Relaxed structures: ZnTe

In ZnTe, a fraction x of the Zn atoms was replaced by Hg. Every composition used one cell of 12 atoms with 6 of these sites, and the atoms and the lattice relaxed.

ZnTe (P63mc), relaxed in r2SCAN (VASP):
{"group": "P6_3mc", "cell": {"a": 4.31, "c": 7.103}, "sites": [["Te", "2b", "1/3", "2/3", 0.1254], ["Zn", "2b", "1/3", "2/3", 0.4986]]}

Zn5HgTe6 (P31m), relaxed in PBEsol (VASP):
{"group": "P31m", "cell": {"a": 7.499, "c": 7.129}, "sites": [["Hg", "1a", 0, 0, 0.9957], ["Te", "1a", 0, 0, 0.6025], ["Te", "2b", "1/3", "2/3", 0.6286], ["Te", "3c", 0, 0.649, 0.1306], ["Zn", "2b", "1/3", "2/3", 0.998], ["Zn", "3c", 0, 0.6614, 0.5002]]}

ZnHg5Te6 (P31m), relaxed in PBEsol (VASP):
{"group": "P31m", "cell": {"a": 7.871, "c": 7.47}, "sites": [["Hg", "2b", "1/3", "2/3", 0], ["Hg", "3c", 0, 0.327, 0.4971], ["Te", "1a", 0, 0, 0.6476], ["Te", "2b", "1/3", "2/3", 0.6217], ["Te", "3c", 0, 0.3168, 0.1199], ["Zn", "1a", 0, 0, 0.002]]}
